Relaxed structures: GaAs

Biaxial strain was applied to GaAs in the (10-10) plane. Positive strain is tensile. The atoms and the rest of the lattice relaxed, so that the only stress is the imposed one.

GaAs (P63mc), -2% biaxial strain in the (10-10) plane, relaxed in PBEsol:
{"group": "Cmc2_1", "cell": {"a": 3.908, "b": 6.99, "c": 6.443}, "sites": [["As", "4a", 0, 0.3379, 0.6249], ["Ga", "4a", 0, 0.3322, 0.0011]]}

GaAs (P63mc), -1% biaxial strain in the (10-10) plane, relaxed in PBEsol:
{"group": "Cmc2_1", "cell": {"a": 3.948, "b": 6.947, "c": 6.509}, "sites": [["As", "4a", 0, 0.3355, 0.6255], ["Ga", "4a", 0, 0.3329, 0.0005]]}

GaAs (P63mc), +1% biaxial strain in the (10-10) plane, relaxed in PBEsol:
{"group": "Cmc2_1", "cell": {"a": 4.028, "b": 6.87, "c": 6.64}, "sites": [["As", "4a", 0, 0.3314, 0.8735], ["Ga", "4a", 0, 0.3336, 0.5005]]}

GaAs (P63mc), +2% biaxial strain in the (10-10) plane, relaxed in PBEsol:
{"group": "Cmc2_1", "cell": {"a": 4.068, "b": 6.835, "c": 6.706}, "sites": [["As", "4a", 0, 0.3296, 0.8732], ["Ga", "4a", 0, 0.3339, 0.5008]]}

GaAs (P63mc), +2% biaxial strain in the (10-10) plane, other dimensions held, relaxed in PBEsol:
{"group": "Cmc2_1", "cell": {"a": 4.068, "b": 6.908, "c": 6.706}, "sites": [["As", "4a", 0, 0.331, 0.8735], ["Ga", "4a", 0, 0.3337, 0.5005]]}
